Relaxed structures: RuTe2

In RuTe2, every Ru atom was replaced by Mn, Mo or Pt. Each began in the structure of RuTe2, and the atoms and the lattice relaxed within its symmetry.

MoTe2 (Pa-3), spin-polarized, relaxed in PBE:
{"group": "Pa-3", "cell": {"a": 6.761}, "sites": [["Mo", "4a", 0, 0, 0], ["Te", "8c", 0.1305, 0.6305, 0.8695]]}

PtTe2 (Pa-3), relaxed in PBE:
{"group": "Pa-3", "cell": {"a": 6.687}, "sites": [["Pt", "4a", 0, 0, 0], ["Te", "8c", 0.1351, 0.6351, 0.8649]]}
